Zr4Fe2Ni2Bi3Sb (C2)

Zr4Fe2Ni2Bi3Sb was modelled from Zr2FeNiBi2 (I-42d) by replacing 25% of the Bi by Sb in an ordered pattern.

How was it computed?
HSE06: hybrid DFT (our DFT code), gave the structure
r2SCAN: meta-GGA DFT (our DFT code), relaxed for itself
AM05+U: plane-wave DFT (VASP; U = 5.3 eV on Fe d, U = 6.2 eV on Ni d), at the HSE06 geometry

Computing times, on virtual CPUs of a shared AMD EPYC server
Method | k-points | One run
HSE06 (our DFT code) | 3×3×3 | 88 s on 2 CPUs
r2SCAN (our DFT code) | 5×5×5 | 2.6 min on 1 CPU
AM05+U (VASP) | 5×5×5 | not given
PBEsol+DMFT (w2dynamics) | 6×6×6 | not given
One run is the wall time to compute the 12-atom cell from scratch, at fixed geometry with those k-points, plus any analysis of its bands, orbitals and charges, which differs between methods. Semilocal runs correct the energies, forces and stresses of HSE06 (our DFT code) for a coarse k-mesh, and a single run's time leaves them out. DMFT's k-points and times are for primitive cells, which can have fewer atoms, and one run covers its bands and all the iterations of its loop.

The properties listed below are for a state with no moment on Fe or Ni. Spin-orbit coupling is left out of the properties listed below, though the crystal holds Bi and Sb. The HSE06 k-mesh is coarse, which can put its gap about 0.05 eV off.

What does the calculation predict?
Band gap (eV): HSE06 gives 0.86, r2SCAN gives 0.65, AM05+U gives 0.34
Formation energy (eV/atom): HSE06 gives −0.358, r2SCAN gives −0.431
Volume per atom (Å³): HSE06 gives 19.33, r2SCAN gives 19.67
Harmonic-mean electron mass (m_e): r2SCAN gives 0.843
Harmonic-mean hole mass (m_e): r2SCAN gives 1.29

In HSE06 the gap is indirect. Dynamical mean-field theory (PBEsol+DMFT in w2dynamics; U = 6.6 eV and J = 0.82 eV on Fe d; U = 8.5 eV and J = 0.93 eV on Ni d; a static U of 2 eV on Sb p) describes the paramagnet at 600 K. Such results depend on U and J, and a gap is typically 0.6 eV off. The paramagnet is an insulator, whose states are 59% Fe and Ni d just below the gap and 39% just above. It has a gap of about 0.4 eV and no large unscreened d moment.

What is known of its stability?
At 0 K, HSE06 finds no imaginary vibration at the zone centre.

Where are the atoms?
The crystal is monoclinic (C2). Its primitive cell in extended XYZ format, in Å:
12
Lattice="-3.0596 3.0745 6.1296 3.0874 -3.0745 6.1435 3.0596 3.0745 -6.1296" pbc="T T T"
Fe 0.043 3.111 3.087
Fe 3.052 -3.038 6.124
Ni 3.054 -0.026 3.099
Ni 0.041 -0.026 6.113
Zr 1.547 1.613 4.606
Zr 1.615 -1.545 7.643
Zr 1.533 1.48 -1.531
Zr 1.479 4.604 1.569
Sb 4.607 1.53 -1.524
Bi 1.545 1.53 1.538
Bi 1.533 4.609 -1.531
Bi 1.549 1.53 7.674